Computed properties of AuCu3In2 (Amm2)

This crystal was modelled from AuAg3In2 (Amm2; itself made from Ag by substitution) by replacing Ag by Cu.

r2SCAN: meta-GGA DFT, gave the structure
PBEsol: plane-wave DFT, relaxed for itself

Computing times, on virtual CPUs of a shared AMD EPYC server
Method | k-points | One run
r2SCAN | 9×10×10 | 3 min on 1 CPU
PBEsol | 9×10×10 | 83 s on 1 CPU
r2SCAN+SOC | 9×10×10 | 4.1 min on 4 CPUs
HSE06 | 7×8×8 | 3.1 min on 8 CPUs
One run is the wall time to compute the 6-atom cell from scratch, at fixed geometry with those k-points, plus any analysis of its bands, orbitals and charges, which differs between methods.

The cell's proportions changed by 43% as it relaxed. The plasma energy is the unscreened one, from the bands' slopes on the Fermi surface, which was sampled on a fine grid of its own, and not on the k-mesh. It is not the plasmon's energy, which is shifted by transitions between bands. Among metals that have been measured, Drude fits to optical data mostly come within 10% of such values for simple and noble metals. They are up to about 40% lower for transition metals and their compounds, and lower still for strongly correlated ones. The mean over directions is a root mean square. Spin-orbit coupling can matter with Au: in tests on metals with 5d elements, it lowered the plasma energy by 5% typically and 17% at most. The resistivity is only the part that phonons cause in a perfect, ordered crystal, by the Boltzmann equation with harmonic phonons and no thermal expansion. In tests, half of 74 compounds measured 1.1 to 2 times r2SCAN's value, or 1.2 to 2.1 times PBEsol's, in part from their defects. A quarter measured more, carbides often several times as much, and a few about a third less than was computed. Spin-orbit coupling is left out, and can matter with Au: in tests with Ta, W, Re, Ir and Pt, leaving it out put the resistivity 4 to 36% low. The mean over directions is the inverse of the mean conductivity, and is near a polycrystal's value.

data_AuCu3In2
_symmetry_space_group_name_H-M 'Amm2'
_symmetry_Int_Tables_number 38
_cell_length_a 4.363
_cell_length_b 3.203
_cell_length_c 13.624
_cell_angle_alpha 90
_cell_angle_beta 90
_cell_angle_gamma 90
loop_
_atom_site_label
_atom_site_fract_x
_atom_site_fract_y
_atom_site_fract_z
Cu1 0 0 0.0213
Cu2 0.5 0 0.8039
Cu3 0.5 0 0.1499
In1 0.5 0 0.4858
In2 0 0 0.6819
Au1 0 0 0.3572

Formation energy (eV/atom): r2SCAN gives −0.022, PBEsol gives −0.016
Volume per atom (Å³): r2SCAN gives 15.87, PBEsol gives 15.56
Resistivity from phonons at 300 K (mean over directions), in μΩ cm: PBEsol gives 8.14
Drude plasma energy (mean over directions), in eV: r2SCAN gives 7.75, PBEsol gives 7.68

It has no band gap in r2SCAN. It has none in HSE06 either.

At 0 K, PBEsol finds no imaginary vibration in a supercell of 162 atoms.